Monoclinic Ba2PbSnO6 from first principles

The starting structure is that of BaSnO3 (Imma), with 1/2 of the Sn replaced by Pb in one ordered arrangement.

Structure relaxed by PBE in the program VASP. Also run on that structure: the hybrid HSE06@PBE (GPAW). Relaxed separately: the machine-learned potential MACE-MPA-0.

Computing times, on virtual CPUs of a shared server
Method | k-points | One run
PBE (VASP) | 5×5×5 | not given
r2SCAN (VASP) | 5×5×5 | not given
HSE06@PBE (GPAW) | 3×3×3 | 4.8 min on 4 CPUs
MACE-MPA-0 | n/a | 5.7 s on 1 CPU
One run is the wall time to compute the 10-atom cell from scratch, at fixed geometry with those k-points, plus any analysis of its bands, orbitals and charges, which differs between methods.

Spin-orbit coupling is left out of the properties listed below, though the crystal holds Pb.

The crystal is monoclinic (C2/m). Its primitive cell in JSON:
{"lattice_angstrom": [[5.2297, -3.0151, -0.0177], [5.2297, 3.0151, -0.0177], [-3.5183, 0.0, 4.9693]], "species": ["O", "O", "O", "O", "O", "O", "Sn", "Ba", "Ba", "Pb"], "fractional": [[0.7855, 0.274, 0.7867], [0.2145, 0.726, 0.2133], [0.7566, 0.7566, 0.7022], [0.274, 0.7855, 0.7867], [0.726, 0.2145, 0.2133], [0.2434, 0.2434, 0.2978], [0.0, 0.0, 0.0], [0.7495, 0.7495, 0.2463], [0.2505, 0.2505, 0.7537], [0.5, 0.5, 0.5]]}

Sn has 6 O at 2.10 Å; Pb has 6 O at 2.21 Å.

At 0 K, MACE-MPA-0 finds no imaginary vibration in a supercell of 80 atoms.

Property | Method and value
Band gap (eV) | PBE gives 0.34, HSE06@PBE gives 0.93
Formation energy (eV/atom) | PBE gives −1.926, MACE-MPA-0 gives −2.081
Volume per atom (Å³) | PBE gives 15.63, MACE-MPA-0 gives 15.52
Bulk modulus (GPa) | MACE-MPA-0 gives 117
Harmonic-mean electron mass (m_e) | PBE gives 0.665

In PBE the gap is nearly direct; the valence edge is mainly O p; the conduction edge is mainly O p.